Relaxed structures: Fe5Co2Pt2Ni

The amount of Ag in Fe5Co2Pt2Ni was varied, by putting it in place of one Fe atom (next to 4 Fe, 4 Ni and 4 Pt) in cells of 20 and 10 atoms. In each cell the atoms and the lattice relaxed.

Ag substituting for Fe (next to 4 Fe, 4 Ni and 4 Pt) in Fe5Co2Pt2Ni (P4/mmm), 10% Ag, spin-polarized, relaxed in PBEsol (VASP):
20
Lattice="0 0 -3.8154 -3.8154 0 0 1.9077 16.752 1.9077" pbc="T T T"
Fe -1.908 0.021 -1.908
Co 0 1.465 -1.908
Fe -1.908 2.997 -1.908
Pt 0 4.844 -1.908
Fe -1.908 6.682 -1.908
Ni 0 8.254 -1.908
Fe -1.908 10.006 -1.908
Pt 0 11.974 -1.908
Fe -1.908 13.817 -1.908
Co 0 15.344 -1.908
Fe 0 0.028 0
Co -1.908 1.465 0
Fe 0 3.002 0
Pt -1.908 4.844 0
Fe 0 6.703 0
Ni -1.908 8.254 0
Ag 0 9.977 0
Pt -1.908 11.974 0
Fe 0 13.775 0
Co -1.908 15.344 0

Ag substituting for Fe (next to 4 Fe, 4 Ni and 4 Pt) in Fe5Co2Pt2Ni (P4/mmm), 20% Ag, spin-polarized, relaxed in PBEsol (VASP) (doubtful):
10
Lattice="1.9195 0 1.9195 1.9195 0 -1.9195 0 16.8564 0" pbc="T T T"
Fe 0 0.049 0
Co 1.919 1.486 0
Fe 0 3 0
Pt 1.919 4.832 0
Fe 0 6.678 0
Ni 1.919 8.156 0
Ag 0 10.045 0
Pt 1.919 12.178 0
Fe 0 13.944 0
Co 1.919 15.487 0
